Relaxed structures: In5GaTe2Se4

Sheets with different numbers of layers were taken from layered In5GaTe2Se4, stacked as in the bulk. Each sheet stands free in vacuum, and its atoms and in-plane lattice relaxed.

A sheet of In5GaTe2Se4 (Cm), 1 layer, relaxed in PBE+D3(BJ) (VASP):
12
Lattice="4.085 0 0 -2.0425 10.5744 0 0 0 18.5256" pbc="T T F"
Te 0 4.753 6.435
Te 2.043 1.081 6.603
Se 2.043 8.263 6.792
In 2.043 3.549 7.966
In 0 7.087 8.01
In 2.043 10.522 8.185
In 2.043 3.525 10.756
In 0 7.085 10.799
Ga 2.043 10.535 10.816
Se 2.043 1.063 11.878
Se 2.043 8.346 12.019
Se 0 4.697 12.052

A sheet of In5GaTe2Se4 (Cm), 2 layers, relaxed in PBE+D3(BJ) (VASP):
24
Lattice="4.0896 0 0 -2.0448 10.5893 0 0 0 26.8812" pbc="T T F"
Te 0 4.771 6.425
Te 2.045 1.075 6.572
Se 2.045 8.274 6.788
In 2.045 3.543 7.933
In 0 7.102 8.009
In 2.045 10.545 8.164
In 2.045 3.509 10.718
In 0 7.109 10.798
Ga 2.045 10.558 10.797
Se 2.045 1.062 11.864
Se 0 4.69 11.997
Se 2.045 8.376 12.01
Te 2.045 5.94 14.857
Te 0 2.263 14.966
Se 0 9.449 15.149
In 0 4.715 16.361
In 2.045 8.296 16.389
In 2.045 1.121 16.538
In 0 4.708 19.146
Ga 2.045 1.14 19.174
In 2.045 8.287 19.177
Se 0 2.235 20.241
Se 2.045 5.893 20.425
Se 0 9.547 20.393
